Relaxed structures: Cu2CdGeSe4

One point defect at a time was put into Cu2CdGeSe4: Cu-on-Ge antisite; Ge-on-Cd antisite. The perfect cell has 32 atoms. Its lattice was held, and the atoms relaxed.

Cu2CdGeSe4 (Pc), relaxed in r2SCAN:
{"group": "Pc", "cell": {"a": 6.636, "b": 6.988, "c": 10.375, "beta": 129.65}, "sites": [["Cd", "2a", 0.7558, 0.3284, 0.247], ["Cu", "2a", 0.0025, 0.1575, 0.0017], ["Cu", "2a", 0.2616, 0.3243, 0.7533], ["Ge", "2a", 0.5027, 0.1696, 0.4999], ["Se", "2a", 0.1587, 0.3432, 0.2499], ["Se", "2a", 0.3484, 0.1467, 0.9833], ["Se", "2a", 0.6217, 0.314, 0.7513], ["Se", "2a", 0.8821, 0.1614, 0.518]]}

Cu2CdGeSe4 (Pc), relaxed in PBEsol:
{"group": "Pc", "cell": {"a": 6.588, "b": 6.94, "c": 10.296, "beta": 129.65}, "sites": [["Cd", "2a", 0.7565, 0.3286, 0.2472], ["Cu", "2a", 0.0019, 0.1583, 0.0015], ["Cu", "2a", 0.2613, 0.3245, 0.7533], ["Ge", "2a", 0.5025, 0.1693, 0.4998], ["Se", "2a", 0.1555, 0.345, 0.2467], ["Se", "2a", 0.3459, 0.1503, 0.9828], ["Se", "2a", 0.623, 0.3149, 0.7543], ["Se", "2a", 0.887, 0.1602, 0.5187]]}

A neutral Cu-on-Ge antisite in Cu2CdGeSe4 (Pc), 32-atom cell, relaxed in r2SCAN:
32
Lattice="6.6355 6.9875 -0.0159 -6.6355 6.9875 0.0159 -6.6014 0 8.0034" pbc="T T T"
Ge -3.316 5.818 0.01
Ge 3.299 5.815 0.001
Se -2.41 8.041 0.114
Se 4.221 8.034 0.117
Cu -3.391 2.227 2.019
Se -2.69 4.567 1.994
Cd -0.005 4.552 1.999
Se -5.741 9.097 1.996
Se 0.842 9.179 1.974
Cu -3.385 9.269 1.952
Se -2.695 11.596 2.021
Cd -0.002 11.724 2.121
Se -2.365 1.128 3.832
Se -2.432 8.1 3.846
Cu -3.339 5.845 4.004
Cu -6.631 8.192 4.015
Ge -0.028 8.155 3.985
Cu -3.34 12.945 3.988
Se 0.873 5.925 4.127
Se -5.694 6.008 4.175
Cd -3.348 2.265 5.923
Cu -6.627 4.737 5.942
Se -6.017 2.396 6.003
Se -9.05 4.82 5.984
Se -2.412 4.796 6
Cd -3.443 9.312 6.016
Se -6.04 9.381 6.01
Cu -6.637 11.677 6.036
Se -5.715 5.88 7.865
Se -5.699 12.864 7.886
Cu -6.588 1.129 8.002
Cu -6.591 8.127 7.959

A neutral Cu-on-Ge antisite in Cu2CdGeSe4 (Pc), 32-atom cell, relaxed in PBEsol:
32
Lattice="6.5884 6.9402 -0.0142 -6.5884 6.9402 0.0142 -6.5526 0 7.9417" pbc="T T T"
Ge -3.295 5.781 0.01
Ge 3.275 5.778 0.002
Se -2.383 8.015 0.117
Se 4.204 8.008 0.123
Se 0.853 9.123 1.934
Cu -3.356 9.212 1.94
Cu -3.36 2.218 2.002
Se -2.67 4.525 2.008
Cd -0.007 4.524 1.982
Se -5.698 9.034 1.984
Se -2.674 11.506 2.033
Cd -0.003 11.638 2.104
Se -2.346 1.11 3.798
Se -2.44 8.036 3.809
Cu -3.311 5.801 3.969
Cu -6.583 8.133 3.985
Ge -0.023 8.098 3.956
Cu -3.313 12.845 3.958
Se 0.884 5.858 4.1
Se -5.653 5.967 4.146
Cd -3.326 2.251 5.875
Cu -6.58 4.701 5.901
Se -8.975 4.781 5.911
Se -2.383 4.758 5.927
Se -5.968 2.393 5.983
Cd -3.414 9.249 5.97
Se -5.999 9.315 5.96
Cu -6.59 11.598 5.984
Se -5.703 5.848 7.797
Se -5.688 12.783 7.822
Cu -6.54 1.125 7.941
Cu -6.545 8.075 7.899

A neutral Ge-on-Cd antisite in Cu2CdGeSe4 (Pc), 32-atom cell, relaxed in r2SCAN:
32
Lattice="6.6355 6.9875 -0.0159 -6.6355 6.9875 0.0159 -6.6014 0 8.0034" pbc="T T T"
Cu -0.043 1.088 0.013
Ge -3.333 5.833 0.019
Ge 3.296 5.769 0.009
Se -2.346 8.038 0.101
Se 4.178 7.981 0.161
Cu -3.338 9.262 1.92
Cu -3.377 2.23 2.034
Se -2.696 4.561 1.984
Cd -0.045 4.703 2.032
Se -5.742 9.2 1.961
Se 0.858 9.184 2.006
Se -2.705 11.596 2.046
Cd -0.049 11.684 2.015
Se -2.469 8.043 3.797
Se -2.316 1.192 3.921
Cu -3.269 5.783 4.019
Ge -6.545 8.178 3.991
Ge -0.085 8.18 3.995
Cu -3.32 12.971 3.99
Se -5.692 5.946 4.133
Se 0.902 5.994 4.126
Cu -6.715 4.785 5.944
Ge -3.448 2.266 6.021
Se -6.331 2.42 6.01
Se -2.372 4.724 6.019
Se -9.109 4.851 5.996
Cd -3.231 9.278 6.001
Se -5.911 9.38 5.991
Cu -6.609 11.691 5.978
Se -5.701 5.834 7.846
Se -5.698 12.866 7.862
Cu -6.532 8.089 7.973

A neutral Ge-on-Cd antisite in Cu2CdGeSe4 (Pc), 32-atom cell, relaxed in PBEsol:
32
Lattice="6.5884 6.9402 -0.0142 -6.5884 6.9402 0.0142 -6.5526 0 7.9417" pbc="T T T"
Cu -0.035 1.079 0.023
Ge 3.274 5.733 0.014
Ge -3.308 5.795 0.024
Se -2.324 8.011 0.095
Se 4.165 7.951 0.162
Se -5.685 9.15 1.921
Cu -3.306 9.203 1.904
Cu -3.35 2.213 2.014
Se -2.676 4.515 1.996
Cd -0.048 4.674 2.015
Se 0.864 9.132 1.964
Cd -0.051 11.61 2
Se -2.684 11.508 2.06
Se -2.468 7.983 3.761
Se -2.319 1.173 3.881
Cu -3.238 5.742 3.991
Ge -6.495 8.119 3.953
Ge -0.077 8.122 3.961
Cu -3.292 12.875 3.967
Se -5.633 5.883 4.104
Se 0.91 5.929 4.101
Se -9.03 4.809 5.932
Cu -6.66 4.756 5.901
Cu -6.564 11.605 5.928
Ge -3.454 2.251 5.966
Se -6.29 2.415 5.991
Se -2.349 4.682 5.955
Cd -3.212 9.211 5.951
Se -5.867 9.326 5.964
Se -5.684 5.809 7.784
Se -5.682 12.78 7.791
Cu -6.487 8.043 7.912
